Relaxed structures: MgB2Br8

In MgB2Br8, every Br atom was replaced by Cl or I. Each began in the structure of MgB2Br8, and the atoms and the lattice relaxed within its symmetry.

MgB2Cl8 (P-3m1), held on the lattice of MgB2Br8, relaxed in PBE+D3(BJ) (ABINIT):
{"group": "P-3m1", "cell": {"a": 6.889, "c": 8.091}, "sites": [["B", "2d", "1/3", "2/3", 0.7376], ["Cl", "2d", "1/3", "2/3", 0.5177], ["Cl", "6i", 0.1814, 0.3627, 0.8152], ["Mg", "1a", 0, 0, 0]]}
